Relaxed structures: Ta3TiVC5

Films of Ta3TiVC5 with (110) faces were cut to different thicknesses. Each has the bulk's composition, and bare surfaces. The in-plane lattice was held at the bulk's, and all atoms relaxed.

Ta3TiVC5 (I4mm), relaxed in r2SCAN:
{"group": "I4mm", "cell": {"a": 3.107, "c": 21.902}, "sites": [["C", "2a", 0, 0, 0.0986], ["C", "2a", 0, 0, 0.2994], ["C", "2a", 0, 0, 0.5005], ["C", "2a", 0, 0, 0.6994], ["C", "2a", 0, 0, 0.9022], ["Ta", "2a", 0, 0, 0.4038], ["Ta", "2a", 0, 0, 0.5987], ["Ta", "2a", 0, 0, 0.7983], ["Ti", "2a", 0, 0, 0.1986], ["V", "2a", 0, 0, 0.0005]]}

Ta3TiVC5 (I4mm), relaxed in PBEsol:
{"group": "I4mm", "cell": {"a": 3.09, "c": 21.764}, "sites": [["C", "2a", 0, 0, 0.0985], ["C", "2a", 0, 0, 0.2992], ["C", "2a", 0, 0, 0.5005], ["C", "2a", 0, 0, 0.6993], ["C", "2a", 0, 0, 0.9025], ["Ta", "2a", 0, 0, 0.4031], ["Ta", "2a", 0, 0, 0.599], ["Ta", "2a", 0, 0, 0.7986], ["Ti", "2a", 0, 0, 0.1988], ["V", "2a", 0, 0, 0.0005]]}

The (110) surface of Ta3TiVC5 (I4mm), 4.4 Å film, relaxed in r2SCAN:
20
Lattice="11.1695 0.0015 0 -0.8649 4.3081 0 0 0 15.1847" pbc="T T F"
C 4.313 0.866 6.476
C 8.62 1.73 6.496
C 1.662 2.575 6.478
C 6.016 3.449 6.46
C 10.296 4.308 6.478
Ta 2.082 0.418 6.584
Ti 6.468 1.299 6.575
Ta 3.889 3.022 6.585
Ta 8.177 3.882 6.587
V -0.433 2.154 6.673
V -0.001 0 8.511
Ta 4.322 0.868 8.6
Ta 8.609 1.728 8.598
Ta 1.65 2.572 8.601
Ti 6.036 3.453 8.609
C 2.094 0.42 8.707
C 6.448 1.295 8.725
C 10.728 2.154 8.707
C 3.881 3.02 8.709
C 8.187 3.885 8.689

The (110) surface of Ta3TiVC5 (I4mm), 4.4 Å film, relaxed in PBEsol:
20
Lattice="11.099 -0.0001 0 -0.86 4.2839 0 0 0 15.1847" pbc="T T F"
C 4.287 0.861 6.47
C 8.568 1.72 6.487
C 1.647 2.559 6.472
C 5.979 3.429 6.459
C 10.231 4.282 6.497
Ta 2.08 0.418 6.589
Ti 6.426 1.29 6.583
Ta 3.862 3.004 6.588
Ta 8.119 3.858 6.591
V 10.666 2.141 6.673
V 10.236 4.283 8.511
Ta 4.292 0.862 8.597
Ta 8.549 1.716 8.593
Ta 1.65 2.56 8.596
Ti 5.996 3.432 8.602
C 2.077 0.417 8.713
C 6.409 1.287 8.726
C 10.661 2.14 8.687
C 3.857 3.003 8.714
C 8.138 3.862 8.697

The (110) surface of Ta3TiVC5 (I4mm), 6.6 Å film, relaxed in r2SCAN:
30
Lattice="11.1695 0.0015 0 -0.8649 4.3081 0 0 0 17.3693" pbc="T T F"
C 4.317 0.867 6.409
C 8.621 1.731 6.442
C 1.664 2.575 6.424
C 6.014 3.448 6.462
C 10.296 4.308 6.489
Ta 2.083 0.418 6.622
Ti 6.47 1.299 6.58
Ta 3.882 3.02 6.599
Ta 8.189 3.885 6.626
V 10.724 2.153 6.733
V 0.004 0.001 8.685
C 2.11 0.424 8.685
Ta 4.335 0.87 8.685
C 6.455 1.296 8.685
Ta 8.592 1.725 8.685
C 10.72 2.152 8.685
Ta 1.65 2.572 8.685
C 3.876 3.019 8.685
Ti 6.032 3.452 8.685
C 8.18 3.883 8.685
V 10.724 2.153 10.636
Ta 2.083 0.418 10.748
Ta 8.189 3.885 10.743
Ti 6.47 1.299 10.79
Ta 3.882 3.02 10.771
C 8.621 1.731 10.928
C 1.664 2.575 10.946
C 6.014 3.448 10.907
C 10.296 4.308 10.88
C 4.317 0.867 10.961

The (110) surface of Ta3TiVC5 (I4mm), 6.6 Å film, relaxed in PBEsol:
30
Lattice="11.099 -0.0001 0 -0.86 4.2839 0 0 0 17.3693" pbc="T T F"
C 4.291 0.862 6.415
C 8.568 1.72 6.45
C 1.649 2.559 6.431
C 5.978 3.428 6.472
C 10.23 4.282 6.516
Ta 2.079 0.417 6.628
Ti 6.427 1.29 6.595
Ta 3.854 3.002 6.607
Ta 8.132 3.861 6.632
V 10.657 2.139 6.738
V 0.001 0 8.685
C 2.091 0.42 8.685
Ta 4.303 0.864 8.685
C 6.413 1.287 8.685
Ta 8.534 1.713 8.685
C 10.654 2.139 8.685
Ta 1.65 2.56 8.685
C 3.856 3.002 8.685
Ti 5.993 3.431 8.685
C 8.13 3.86 8.685
V 10.657 2.139 10.631
Ta 2.079 0.417 10.742
Ta 8.132 3.861 10.738
Ti 6.427 1.29 10.774
Ta 3.854 3.002 10.762
C 8.568 1.72 10.92
C 1.649 2.559 10.938
C 5.978 3.428 10.897
C 10.23 4.282 10.854
C 4.291 0.862 10.955

The (110) surface of Ta3TiVC5 (I4mm), 8.7 Å film, relaxed in r2SCAN:
40
Lattice="11.1695 0.0015 0 -0.8649 4.3081 0 0 0 19.554" pbc="T T F"
C 4.309 0.865 6.412
C 1.651 2.572 6.445
C 6.02 3.45 6.449
C 8.64 1.734 6.456
C 10.297 4.308 6.544
Ta 2.086 0.419 6.607
Ti 6.471 1.299 6.572
Ta 3.879 3.02 6.574
Ta 8.189 3.885 6.615
V 10.718 2.152 6.742
C 2.11 0.424 8.635
C 6.453 1.295 8.644
C 3.882 3.02 8.618
C 8.178 3.883 8.643
Ta 4.348 0.873 8.729
Ta 8.584 1.723 8.741
C 10.721 2.152 8.668
Ta 1.657 2.573 8.744
Ti 6.024 3.45 8.709
V 0 0 8.781
Ta 2.089 0.419 10.81
Ti 6.456 1.296 10.845
V -0.432 2.154 10.773
Ta 3.916 3.027 10.825
Ta 8.152 3.877 10.813
C 4.315 0.866 10.936
C 8.61 1.729 10.911
C 1.678 2.578 10.919
C 6.02 3.45 10.91
C 10.289 4.306 10.886
V 10.286 4.306 12.812
Ta 8.621 1.731 12.939
Ta 1.654 2.573 12.947
Ta 4.311 0.865 12.98
C 10.729 2.154 13.01
Ti 6.038 3.453 12.982
C 2.083 0.418 13.109
C 6.453 1.295 13.105
C 3.876 3.019 13.142
C 8.207 3.889 13.098

The (110) surface of Ta3TiVC5 (I4mm), 8.7 Å film, relaxed in PBEsol:
40
Lattice="11.099 -0.0001 0 -0.86 4.2839 0 0 0 19.554" pbc="T T F"
C 4.284 0.86 6.424
C 8.582 1.723 6.469
C 1.639 2.557 6.456
C 5.983 3.429 6.463
Ta 2.08 0.418 6.619
Ti 6.429 1.291 6.593
Ta 3.851 3.001 6.587
Ta 8.132 3.861 6.628
C 10.231 4.282 6.565
V 10.653 2.139 6.756
C 2.091 0.42 8.645
C 3.86 3.003 8.629
Ta 4.313 0.866 8.73
C 6.411 1.287 8.656
Ta 8.529 1.712 8.742
C 10.654 2.139 8.68
Ta 1.654 2.56 8.744
Ti 5.986 3.43 8.717
C 8.128 3.86 8.654
V 11.098 0 8.783
Ta 2.084 0.418 10.81
Ti 6.416 1.288 10.837
V 10.668 2.142 10.771
Ta 3.883 3.008 10.824
Ta 8.099 3.854 10.812
C 4.29 0.861 10.925
C 8.558 1.718 10.9
C 1.661 2.562 10.909
C 5.981 3.429 10.898
C 10.224 4.281 10.874
V 10.223 4.281 12.798
Ta 8.562 1.719 12.926
Ta 1.65 2.56 12.935
Ta 4.281 0.859 12.967
C 10.661 2.14 12.989
Ti 5.999 3.433 12.961
C 2.069 0.415 13.098
C 6.413 1.287 13.091
C 3.854 3.002 13.13
C 8.152 3.865 13.085
